Relaxed structures: Pt3Cd

One point defect at a time was put into Pt3Cd: Cd vacancy; Pt vacancy; C interstitial. The perfect cell has 32 atoms. Its lattice was held, and the atoms relaxed.

A neutral Cd vacancy in Pt3Cd (Pm-3m), 32-atom cell, relaxed in r2SCAN (VASP):
{"group": "Pm-3m", "cell": {"a": 8.025}, "sites": [["Cd", "1b", 0.5, 0.5, 0.5], ["Cd", "3c", 0, 0.5, 0.5], ["Cd", "3d", 0, 0, 0.5], ["Pt", "12i", 0, 0.2436, 0.2436], ["Pt", "12j", 0.2487, 0.2487, 0.5]]}

A neutral Cd vacancy in Pt3Cd (Pm-3m), 32-atom cell, relaxed in PBEsol (VASP):
{"group": "Pm-3m", "cell": {"a": 7.963}, "sites": [["Cd", "1b", 0.5, 0.5, 0.5], ["Cd", "3c", 0, 0.5, 0.5], ["Cd", "3d", 0, 0, 0.5], ["Pt", "12i", 0, 0.2437, 0.2437], ["Pt", "12j", 0.2486, 0.2486, 0.5]]}

A neutral Pt vacancy in Pt3Cd (Pm-3m), 32-atom cell, relaxed in r2SCAN (VASP):
{"group": "P4/mmm", "cell": {"a": 8.025, "c": 8.025}, "sites": [["Cd", "4j", 0.2361, 0.2361, 0], ["Cd", "4k", 0.254, 0.254, 0.5], ["Pt", "1b", 0, 0, 0.5], ["Pt", "1c", 0.5, 0.5, 0], ["Pt", "1d", 0.5, 0.5, 0.5], ["Pt", "2e", 0, 0.5, 0.5], ["Pt", "2f", 0, 0.5, 0], ["Pt", "8s", 0, 0.2472, 0.255], ["Pt", "8t", 0.2496, 0.5, 0.2439]]}

A neutral Pt vacancy in Pt3Cd (Pm-3m), 32-atom cell, relaxed in PBEsol (VASP):
{"group": "P4/mmm", "cell": {"a": 7.963, "c": 7.963}, "sites": [["Cd", "4j", 0.2361, 0.2361, 0], ["Cd", "4k", 0.2539, 0.2539, 0.5], ["Pt", "1b", 0, 0, 0.5], ["Pt", "1c", 0.5, 0.5, 0], ["Pt", "1d", 0.5, 0.5, 0.5], ["Pt", "2e", 0, 0.5, 0.5], ["Pt", "2f", 0, 0.5, 0], ["Pt", "8s", 0, 0.2477, 0.2553], ["Pt", "8t", 0.2499, 0.5, 0.2439]]}

A neutral C interstitial in Pt3Cd (Pm-3m), 32-atom cell, relaxed in r2SCAN (VASP):
{"group": "Pm-3m", "cell": {"a": 8.025}, "sites": [["C", "1a", 0, 0, 0], ["Cd", "8g", 0.2519, 0.2519, 0.2519], ["Pt", "6e", 0, 0, 0.2588], ["Pt", "6f", 0.251, 0.5, 0.5], ["Pt", "12h", 0, 0.2522, 0.5]]}

A neutral C interstitial in Pt3Cd (Pm-3m), 32-atom cell, relaxed in PBEsol (VASP):
{"group": "Pm-3m", "cell": {"a": 7.963}, "sites": [["C", "1a", 0, 0, 0], ["Cd", "8g", 0.2517, 0.2517, 0.2517], ["Pt", "6e", 0, 0, 0.2591], ["Pt", "6f", 0.251, 0.5, 0.5], ["Pt", "12h", 0, 0.2523, 0.5]]}
